Relaxed structures: Ba2TeSe2

In Ba2TeSe2, every Ba atom was replaced by Ca or Sr. Each began in the structure of Ba2TeSe2, and the atoms and the lattice relaxed within its symmetry.

Ba2TeSe2 (I4/mmm), unstable to distortion according to a learned potential, relaxed in PBEsol (GPAW):
{"group": "I4/mmm", "cell": {"a": 4.499, "c": 16.477}, "sites": [["Ba", "4e", 0, 0, 0.3678], ["Se", "4e", 0, 0, 0.1711], ["Te", "2a", 0, 0, 0]]}

Ba2TeSe2 (I4/mmm), unstable to distortion according to a learned potential, relaxed in r2SCAN (VASP):
{"group": "I4/mmm", "cell": {"a": 4.561, "c": 16.769}, "sites": [["Ba", "4e", 0, 0, 0.3665], ["Se", "4e", 0, 0, 0.17], ["Te", "2a", 0, 0, 0]]}

Ba2TeSe2 (I4/mmm), unstable to distortion according to a learned potential, relaxed in SG4 (VASP):
{"group": "I4/mmm", "cell": {"a": 4.474, "c": 16.385}, "sites": [["Ba", "4e", 0, 0, 0.3685], ["Se", "4e", 0, 0, 0.1717], ["Te", "2a", 0, 0, 0]]}

Ba2TeSe2 (I4/mmm), unstable to distortion according to a learned potential, relaxed in LDA (SIESTA):
{"group": "I4/mmm", "cell": {"a": 4.444, "c": 16.404}, "sites": [["Ba", "4e", 0, 0, 0.369], ["Se", "4e", 0, 0, 0.1732], ["Te", "2a", 0, 0, 0]]}

Ca2TeSe2 (I4/mmm), unstable to distortion according to a learned potential, relaxed in PBEsol (GPAW):
{"group": "I4/mmm", "cell": {"a": 4.055, "c": 16.136}, "sites": [["Ca", "4e", 0, 0, 0.3665], ["Se", "4e", 0, 0, 0.1739], ["Te", "2a", 0, 0, 0]]}

Ca2TeSe2 (I4/mmm), unstable to distortion according to a learned potential, relaxed in r2SCAN (VASP):
{"group": "I4/mmm", "cell": {"a": 4.118, "c": 16.408}, "sites": [["Ca", "4e", 0, 0, 0.364], ["Se", "4e", 0, 0, 0.1724], ["Te", "2a", 0, 0, 0]]}

Ca2TeSe2 (I4/mmm), unstable to distortion according to a learned potential, relaxed in LDA (SIESTA):
{"group": "I4/mmm", "cell": {"a": 3.993, "c": 16.11}, "sites": [["Ca", "4e", 0, 0, 0.3685], ["Se", "4e", 0, 0, 0.1754], ["Te", "2a", 0, 0, 0]]}

Sr2TeSe2 (I4/mmm), unstable to distortion according to a learned potential, relaxed in SG4 (VASP):
{"group": "I4/mmm", "cell": {"a": 4.261, "c": 16.314}, "sites": [["Se", "4e", 0, 0, 0.1728], ["Sr", "4e", 0, 0, 0.3673], ["Te", "2a", 0, 0, 0]]}

Sr2TeSe2 (I4/mmm), unstable to distortion according to a learned potential, relaxed in LDA (SIESTA):
{"group": "I4/mmm", "cell": {"a": 4.211, "c": 16.29}, "sites": [["Se", "4e", 0, 0, 0.1742], ["Sr", "4e", 0, 0, 0.3678], ["Te", "2a", 0, 0, 0]]}

Ca2TeSe2 (I4/mmm), held on the lattice of Ba2TeSe2, relaxed in HSE06 (VASP):
{"group": "I4/mmm", "cell": {"a": 4.553, "c": 16.744}, "sites": [["Ca", "4e", 0, 0, 0.3472], ["Se", "4e", 0, 0, 0.1705], ["Te", "2a", 0, 0, 0]]}

Ca2TeSe2 (I4/mmm), held on the lattice of Ba2TeSe2, relaxed in PBEsol (GPAW):
{"group": "I4/mmm", "cell": {"a": 4.499, "c": 16.476}, "sites": [["Ca", "4e", 0, 0, 0.3505], ["Se", "4e", 0, 0, 0.172], ["Te", "2a", 0, 0, 0]]}

Ca2TeSe2 (I4/mmm), held on the lattice of Ba2TeSe2, relaxed in r2SCAN (VASP):
{"group": "I4/mmm", "cell": {"a": 4.561, "c": 16.769}, "sites": [["Ca", "4e", 0, 0, 0.3483], ["Se", "4e", 0, 0, 0.1712], ["Te", "2a", 0, 0, 0]]}

Ca2TeSe2 (I4/mmm), held on the lattice of Ba2TeSe2, relaxed in LDA (SIESTA):
{"group": "I4/mmm", "cell": {"a": 4.444, "c": 16.405}, "sites": [["Ca", "4e", 0, 0, 0.3521], ["Se", "4e", 0, 0, 0.1737], ["Te", "2a", 0, 0, 0]]}
